Crystal record: NaMnF5 (C2/c)

The starting structure is that of LiVF5 (C2/c), with V replaced by Mn, and Li replaced by Na.

Method
VASP relaxed the atoms and the lattice in PBE+U, with PBE PAW potentials (F, Na_pv, Mn_pv), a 520 eV cutoff, Gaussian smearing of 0.05 eV, U = 3.9 eV on Mn d and 5×5×4 k-points along the computed cell's own vectors. r2SCAN was run once at that geometry, with no U, from the same starting spins. The spins are collinear and spin–orbit coupling is left out, so no moment has an orbital part. An atom's moment is the part within a sphere round it, so the atoms' moments needn't add up to the cell's. In a test, such moments on V to Ni lay typically 0.2 to 0.4 μB from measured ordered moments. In a test, a search of spin orders like the one below ended with antiparallel spins for three in four known antiferromagnets, and with parallel ones for seven in eight ferromagnets.

Computing times, on virtual CPUs of a shared Intel Xeon server
Method | k-points | Work | Runs | Total CPU time
PBE+U (VASP) | 5×5×4 | 1 cell of 14 atoms, relaxed | 7 | 5.2 h
r2SCAN (VASP) | 5×5×4 | 1 cell of 14 atoms, fixed geometry | 1 | 43 min
A total includes any relaxation, mostly from another method's geometry, and further runs for band edges, spin states, other properties or references, whose cells and meshes can differ.

The PBE+U formation energy is against the pure elements, each relaxed by the same method but with no U on Mn. It includes the fitted corrections of Wang et al. (2021) that the Materials Project uses: −0.462 eV for each F and −1.668 eV for each Mn. In a test on known compounds, such values lay typically 0.05 eV per atom from measured enthalpies, and over 0.18 in one case of ten. It doesn't show whether the crystal is stable against other compounds.

Structure
The crystal is monoclinic, C2/c (No. 15), with a = 8.984 Å, b = 6.585 Å, c = 7.469 Å, β = 114.7°. These and the sites are of the conventional cell, and the computed one has 14 atoms.

Element | Site | Position | Spin moment in PBE+U (μB) | Spin moment in r2SCAN (μB)
F | 8f | 0.0151, 0.2735, 0.4729 | 0.01 | 0.04
F | 8f | 0.2202, 0.0205, 0.1140 | 0.03 | 0.06
F | 4e | 0, 0.0640, 3/4 | −0.03 | −0.01
Na | 4e | 0, 0.5289, 1/4 | 0.00 | 0.00
Mn | 4a | 0, 0, 0 | 2.90 | 2.76

Results
Net spin moment of the 14-atom cell: PBE+U gives 6.00 μB, r2SCAN gives 6.00 μB
Formation energy: PBE+U gives −2.692 eV/atom
Volume: PBE+U gives 14.34 Å³ per atom

In PBE+U the state given has parallel spins, and a gap at the computed k-points. Its spins started with sizes of 5 μB on Mn. The crystal was first relaxed from a start with parallel spins, and two other patterns of signs were then tried at that geometry. The first state is the one given. The nearest other had antiparallel spins that cancel, and lay within 1 meV per atom of Mn of it, above or below. So small a difference leaves the true order open. The relaxation kept the symmetry of the atoms and their starting spins. Any distortions of under 0.02 Å were then averaged out.